Relaxed structures: Sc2InAl2N5

Hydrostatic pressure was applied to Sc2InAl2N5. The atoms and the lattice relaxed at each pressure.

Sc2InAl2N5 (Immm), at 1.5 GPa, relaxed in PBEsol (VASP):
{"group": "Immm", "cell": {"a": 3.082, "b": 4.41, "c": 15.309}, "sites": [["Al", "4i", 0, 0, 0.3986], ["In", "2a", 0, 0, 0], ["N", "2d", 0, 0.5, 0], ["N", "4j", 0, 0.5, 0.1916], ["N", "4j", 0, 0.5, 0.3953], ["Sc", "4i", 0, 0, 0.1996]]}

Sc2InAl2N5 (Immm), at 3 GPa, relaxed in PBEsol (VASP):
{"group": "Immm", "cell": {"a": 3.076, "b": 4.4, "c": 15.276}, "sites": [["Al", "4i", 0, 0, 0.3987], ["In", "2a", 0, 0, 0], ["N", "2d", 0, 0.5, 0], ["N", "4j", 0, 0.5, 0.1916], ["N", "4j", 0, 0.5, 0.3953], ["Sc", "4i", 0, 0, 0.1997]]}

Sc2InAl2N5 (Immm), at 4.5 GPa, relaxed in PBEsol (VASP):
{"group": "Immm", "cell": {"a": 3.069, "b": 4.39, "c": 15.243}, "sites": [["Al", "4i", 0, 0, 0.3987], ["In", "2a", 0, 0, 0], ["N", "2d", 0, 0.5, 0], ["N", "4j", 0, 0.5, 0.1916], ["N", "4j", 0, 0.5, 0.3953], ["Sc", "4i", 0, 0, 0.1998]]}

Sc2InAl2N5 (Immm), at 6 GPa, relaxed in PBEsol (VASP):
{"group": "Immm", "cell": {"a": 3.063, "b": 4.38, "c": 15.211}, "sites": [["Al", "4i", 0, 0, 0.3988], ["In", "2a", 0, 0, 0], ["N", "2d", 0, 0.5, 0], ["N", "4j", 0, 0.5, 0.1916], ["N", "4j", 0, 0.5, 0.3953], ["Sc", "4i", 0, 0, 0.1999]]}
